Relaxed structures: Mo2C

Films of Mo2C with (010) faces were cut to different thicknesses. Each has the bulk's composition, and bare surfaces. The in-plane lattice was held at the bulk's, and all atoms relaxed.

Mo2C (Pbcn), relaxed in PBE (VASP):
{"group": "Pbcn", "cell": {"a": 4.751, "b": 6.061, "c": 5.222}, "sites": [["C", "4c", 0, 0.3769, 0.75], ["Mo", "8d", 0.2465, 0.1226, 0.5798]]}

The (010) surface of Mo2C (Pbcn), 6.1 Å film, relaxed in PBE (VASP):
12
Lattice="5.2216 0 0 0 4.7513 0 0 0 17.518" pbc="T T F"
C 3.916 2.376 6.441
Mo 0.267 1.115 6.739
Mo 2.344 3.636 6.739
Mo 3.026 1.081 7.898
Mo 4.806 3.671 7.898
C 1.305 2.376 7.983
C 3.916 0 9.535
Mo 0.416 1.295 9.62
Mo 2.195 3.456 9.62
Mo 2.878 1.26 10.779
Mo 4.954 3.491 10.779
C 1.305 0 11.077

The (010) surface of Mo2C (Pbcn), 9.1 Å film, relaxed in PBE (VASP):
18
Lattice="5.2216 0 0 0 4.7513 0 0 0 20.5434" pbc="T T F"
C 3.916 2.376 6.442
Mo 0.257 1.111 6.735
Mo 2.353 3.64 6.735
Mo 3.007 1.097 7.927
C 1.305 2.376 7.943
Mo 4.825 3.655 7.927
C 3.916 0 9.505
Mo 0.455 1.24 9.551
Mo 2.156 3.511 9.551
C 1.305 0 11.038
Mo 3.066 1.24 10.992
Mo 4.767 3.511 10.992
Mo 0.396 1.097 12.616
C 3.916 2.376 12.6
Mo 2.215 3.655 12.616
Mo 2.868 1.111 13.809
Mo 4.964 3.64 13.809
C 1.305 2.376 14.101

The (010) surface of Mo2C (Pbcn), 12.1 Å film, relaxed in PBE (VASP):
24
Lattice="5.2216 0 0 0 4.7513 0 0 0 23.5689" pbc="T T F"
C 3.916 2.376 6.429
Mo 0.253 1.115 6.723
Mo 2.358 3.636 6.723
Mo 3.012 1.104 7.927
C 1.305 2.376 7.933
Mo 4.82 3.647 7.927
C 3.916 0 9.5
Mo 0.442 1.237 9.538
Mo 2.169 3.515 9.538
C 1.305 0 11.007
Mo 3.039 1.198 11.022
Mo 4.794 3.553 11.022
Mo 0.428 1.177 12.547
Mo 2.183 3.574 12.547
C 3.916 2.376 12.562
Mo 3.052 1.139 14.031
Mo 4.78 3.612 14.031
C 1.305 2.376 14.069
C 3.916 0 15.636
Mo 0.402 1.271 15.642
Mo 2.209 3.48 15.642
Mo 2.864 1.26 16.846
Mo 4.969 3.491 16.846
C 1.305 0 17.14
